Triclinic ScBiTe3 from first principles

ScBiTe3 was modelled from ScBiS3 (P21/m) by rearranging the Sc and Bi atoms into a pattern of space group P-1, then replacing S by Te.

We optimised the atoms and lattice with plane-wave r2SCAN in VASP, keeping the symmetry. We then ran the hybrid HSE06 (VASP) on the result. For comparison we relaxed it with PBEsol (VASP).

Computing times, on virtual CPUs of a shared Intel Xeon server
Method | k-points | One run
r2SCAN (VASP) | 4×3×2 | not given
r2SCAN (GPAW) | 4×3×2 | 97 min on 8 CPUs
PBEsol (VASP) | 4×3×2 | not given
r2SCAN+rVV10 (VASP) | 4×3×2 | not given
B3PW91 (VASP) | 2×2×1 | not given
HSE06 (VASP) | 2×2×1 | not given
One run is the wall time to compute the 20-atom cell from scratch, at fixed geometry with those k-points, plus any analysis of its bands, orbitals and charges, which differs between methods.

Spin-orbit coupling is left out of the properties listed below, though the crystal holds Bi and Te.

data_ScBiTe3
_symmetry_space_group_name_H-M 'P-1'
_symmetry_Int_Tables_number 2
_cell_length_a 8.607
_cell_length_b 8.662
_cell_length_c 11.537
_cell_angle_alpha 69.25
_cell_angle_beta 69.93
_cell_angle_gamma 60.9
loop_
_atom_site_label
_atom_site_fract_x
_atom_site_fract_y
_atom_site_fract_z
Te1 0.5096 0.3067 0.6714
Te2 0.4607 0.2391 0.3284
Te3 0.2423 0.4863 0.0107
Te4 0.2559 0.019 0.996
Te5 0.0438 0.7524 0.66
Te6 0.0372 0.2893 0.6559
Sc1 0.26 0.4959 0.4918
Bi1 0.7149 0.0194 0.5173
Sc2 0.1259 0.3883 0.8446
Bi2 0.8687 0.1333 0.1371

Property | r2SCAN | HSE06 | PBEsol
Band gap (eV) | 1.13 | 1.51 | 0.72
Formation energy (eV/atom) | −0.834 | n/a | −0.687
Volume per atom (Å³) | 34.37 | n/a | 32.30
Harmonic-mean electron mass (m_e) | 0.841 | n/a | 0.679

In r2SCAN the gap is indirect; the valence edge is mainly Te p; the conduction edge is mainly Sc d. The hybrid B3PW91 in the program VASP disagrees on the band gap, giving 1.90 eV.

At 0 K, the machine-learned potential SevenNet-l3i5 finds no imaginary vibration in a supercell of 80 atoms.